Triclinic CHfSiO6 from first principles

This crystal was modelled from GeSi2O6 (C2; itself made from SiO2 by substitution) by replacing 50% of the Si by Hf in an ordered pattern, then replacing Ge by C.

How was it computed?
Structure relaxed by PBEsol in the program VASP. Also run on that structure: the hybrid PBE0@PBE (GPAW) and r2SCAN (VASP).

Computing times, on virtual CPUs of a shared server
Method | k-points | One run
PBEsol (VASP) | 5×6×4 | not given
r2SCAN (VASP) | 5×6×4 | not given
PBE0@PBE (GPAW) | 3×3×3 | 2 min on 2 CPUs
One run is the wall time to compute the 9-atom cell from scratch, at fixed geometry with those k-points, plus any analysis of its bands, orbitals and charges, which differs between methods.

The cell's proportions changed by 31% as it relaxed. The PBE0@PBE k-mesh misses a band edge, which was reached by a step of 0.15 eV along the PBEsol bands. The formation energy's elemental references include diamond-cubic C.

Where are the atoms?
The crystal is triclinic (P1). Its primitive cell in POSCAR format:
CHfSiO6
1.0
0.6012 -3.1242 3.9185
0.2143 2.4079 3.5814
-5.2402 0.3838 -0.4593
O Hf Si C
6 1 1 1
Direct
0.6039 0.3679 0.7712
0.2323 0.1322 0.9358
0.2335 0.4871 0.4159
0.8096 0.8525 0.0262
0.6819 0.3728 0.3553
0.4838 0.8446 0.5414
0.9454 0.3855 0.1306
0.5133 0.0372 0.8221
0.4964 0.5202 0.5015

What does the calculation predict?
Property | Method and value
Band gap (eV) | PBEsol gives 4.66, PBE0@PBE gives 7.51, r2SCAN gives 5.28
Formation energy (eV/atom) | PBEsol gives −2.452
Volume per atom (Å³) | PBEsol gives 11.84
Harmonic-mean electron mass (m_e) | PBEsol gives 1.957
Harmonic-mean hole mass (m_e) | PBEsol gives 2.57

In PBEsol the gap is direct; the valence edge is mainly O p; the conduction edge is mainly Hf d. The machine-learned potential MACE-MPA-0 has no result, as it relaxes the parent to another structure.